Relaxed structures: ZrSiC2

In ZrSiC2, every Zr atom was replaced by Mo or W. Each began in the structure of ZrSiC2, and the atoms and the lattice relaxed within its symmetry.

ZrSiC2 (P63mc), relaxed in r2SCAN (VASP):
{"group": "P6_3mc", "cell": {"a": 3.307, "c": 11.252}, "sites": [["C", "2a", 0, 0, 0.0177], ["C", "2b", "1/3", "2/3", 0.2362], ["Si", "2a", 0, 0, 0.1859], ["Zr", "2b", "1/3", "2/3", 0.4362]]}

MoSiC2 (P63mc), relaxed in r2SCAN (VASP):
{"group": "P6_3mc", "cell": {"a": 3.106, "c": 11.138}, "sites": [["C", "2a", 0, 0, 0.0149], ["C", "2b", "1/3", "2/3", 0.2396], ["Mo", "2b", "1/3", "2/3", 0.432], ["Si", "2a", 0, 0, 0.1895]]}

WSiC2 (P63mc), relaxed in r2SCAN (VASP):
{"group": "P6_3mc", "cell": {"a": 3.099, "c": 11.214}, "sites": [["C", "2a", 0, 0, 0.0158], ["C", "2b", "1/3", "2/3", 0.2398], ["Si", "2a", 0, 0, 0.1895], ["W", "2b", "1/3", "2/3", 0.4309]]}

MoSiC2 (P63mc), held on the lattice of ZrSiC2, relaxed in r2SCAN (VASP):
{"group": "P6_3mc", "cell": {"a": 3.307, "c": 11.254}, "sites": [["C", "2a", 0, 0, 0.0103], ["C", "2b", "1/3", "2/3", 0.242], ["Mo", "2b", "1/3", "2/3", 0.435], ["Si", "2a", 0, 0, 0.1887]]}

MoSiC2 (P63mc), held on the lattice of ZrSiC2, relaxed in PBEsol (VASP):
{"group": "P6_3mc", "cell": {"a": 3.286, "c": 11.235}, "sites": [["C", "2a", 0, 0, 0.01], ["C", "2b", "1/3", "2/3", 0.2427], ["Mo", "2b", "1/3", "2/3", 0.4342], ["Si", "2a", 0, 0, 0.1891]]}
